Relaxed structures: Fe2AlB2

The amount of N in Fe2AlB2 was varied, by putting it in place of one B atom in cells of 25 and 10 atoms. In each cell the atoms and the lattice relaxed.

N substituting for B in Fe2AlB2 (Cmmm), 10% N, spin-polarized, relaxed in PBEsol (VASP):
25
Lattice="2.8463 0 5.7955 -1.4232 5.4747 -2.8978 -5.7094 0 2.9063" pbc="T T T"
N -1.427 1.822 0.002
B -2.744 2.436 0.017
B -0.109 2.436 -0.014
B -4.213 3.308 -0.003
Al -1.427 5.395 0.002
Fe -5.659 3.906 1.371
Fe -4.281 1.694 1.455
Fe -2.903 3.906 1.539
Fe 0.046 3.967 1.518
Fe -1.469 1.559 1.802
Al -5.698 0.049 2.908
Al -2.879 0.046 2.949
B -0.003 2.298 2.899
B -4.349 3.308 2.913
B -1.44 3.299 2.904
B -2.902 2.3 2.958
Fe 1.462 1.559 3.997
Fe -4.353 1.692 4.288
Fe -0.052 3.967 4.281
Fe -1.363 1.692 4.417
Fe -2.858 3.89 4.353
B -2.814 2.3 5.747
Al -2.837 0.046 5.757
Al -0.018 0.049 5.797
B -4.276 3.299 5.802

N substituting for B in Fe2AlB2 (Cmmm), 25% N, spin-polarized, relaxed in PBEsol (VASP):
10
Lattice="-2.7818 -0.0386 3.1031 2.7818 0.0386 3.1031 1.4637 5.3602 0" pbc="T T T"
Fe 1.433 1.729 1.263
Fe 0.041 3.92 1.541
Al 2.739 0.201 3.103
N 1.47 1.784 3.103
B 0.127 2.378 3.103
B 2.74 2.531 3.103
B -1.324 3.352 3.103
Al 1.4 5.296 3.103
Fe 0.041 3.92 4.665
Fe 1.433 1.729 4.943
